Relaxed structures: MgTiO3

In MgTiO3, every Ti atom was replaced by Zr or Hf. Each began in the structure of MgTiO3, and the atoms and the lattice relaxed within its symmetry.

MgTiO3 (R-3), relaxed in AM05 (VASP):
{"group": "R-3", "cell": {"a": 5.055, "c": 13.886}, "sites": [["Mg", "6c", 0, 0, 0.1452], ["O", "18f", 0.0177, 0.6451, 0.9201], ["Ti", "6c", 0, 0, 0.3558]]}

MgTiO3 (R-3), relaxed in WC (SIESTA):
{"group": "R-3", "cell": {"a": 5.072, "c": 13.894}, "sites": [["Mg", "6c", 0, 0, 0.1441], ["O", "18f", 0.0184, 0.3741, 0.9203], ["Ti", "6c", 0, 0, 0.3557]]}

MgZrO3 (R-3), relaxed in r2SCAN (our DFT code):
{"group": "R-3", "cell": {"a": 5.335, "c": 14.124}, "sites": [["Mg", "6c", 0, 0, 0.1456], ["O", "18f", 0.0035, 0.7021, 0.251], ["Zr", "6c", 0, 0, 0.3588]]}

MgZrO3 (R-3), relaxed in AM05 (VASP):
{"group": "R-3", "cell": {"a": 5.331, "c": 14.108}, "sites": [["Mg", "6c", 0, 0, 0.1454], ["O", "18f", 0.0044, 0.3013, 0.2513], ["Zr", "6c", 0, 0, 0.3584]]}

MgZrO3 (R-3), relaxed in WC (SIESTA):
{"group": "R-3", "cell": {"a": 5.35, "c": 14.1}, "sites": [["Mg", "6c", 0, 0, 0.1444], ["O", "18f", 0.0051, 0.7042, 0.2513], ["Zr", "6c", 0, 0, 0.3586]]}

MgHfO3 (R-3), relaxed in AM05 (VASP):
{"group": "R-3", "cell": {"a": 5.292, "c": 14.088}, "sites": [["Hf", "6c", 0, 0, 0.3555], ["Mg", "6c", 0, 0, 0.1444], ["O", "18f", 0.0072, 0.7042, 0.2518]]}

MgHfO3 (R-3), relaxed in WC (SIESTA):
{"group": "R-3", "cell": {"a": 5.312, "c": 14.088}, "sites": [["Hf", "6c", 0, 0, 0.3562], ["Mg", "6c", 0, 0, 0.1437], ["O", "18f", 0.0077, 0.7052, 0.2518]]}

MgZrO3 (R-3), held on the lattice of MgTiO3, relaxed in r2SCAN (our DFT code):
{"group": "R-3", "cell": {"a": 5.054, "c": 13.879}, "sites": [["Mg", "6c", 0, 0, 0.1495], ["O", "18f", 0.0108, 0.3049, 0.75], ["Zr", "6c", 0, 0, 0.3622]]}

MgZrO3 (R-3), held on the lattice of MgTiO3, relaxed in PBEsol (our DFT code):
{"group": "R-3", "cell": {"a": 5.05, "c": 13.858}, "sites": [["Mg", "6c", 0, 0, 0.1491], ["O", "18f", 0.0102, 0.7062, 0.7497], ["Zr", "6c", 0, 0, 0.362]]}

MgZrO3 (R-3), held on the lattice of MgTiO3, relaxed in AM05 (VASP):
{"group": "R-3", "cell": {"a": 5.055, "c": 13.886}, "sites": [["Mg", "6c", 0, 0, 0.1492], ["O", "18f", 0.0098, 0.3038, 0.7497], ["Zr", "6c", 0, 0, 0.3618]]}

MgZrO3 (R-3), held on the lattice of MgTiO3, relaxed in WC (SIESTA):
{"group": "R-3", "cell": {"a": 5.072, "c": 13.895}, "sites": [["Mg", "6c", 0, 0, 0.1485], ["O", "18f", 0.0092, 0.3027, 0.7496], ["Zr", "6c", 0, 0, 0.3621]]}
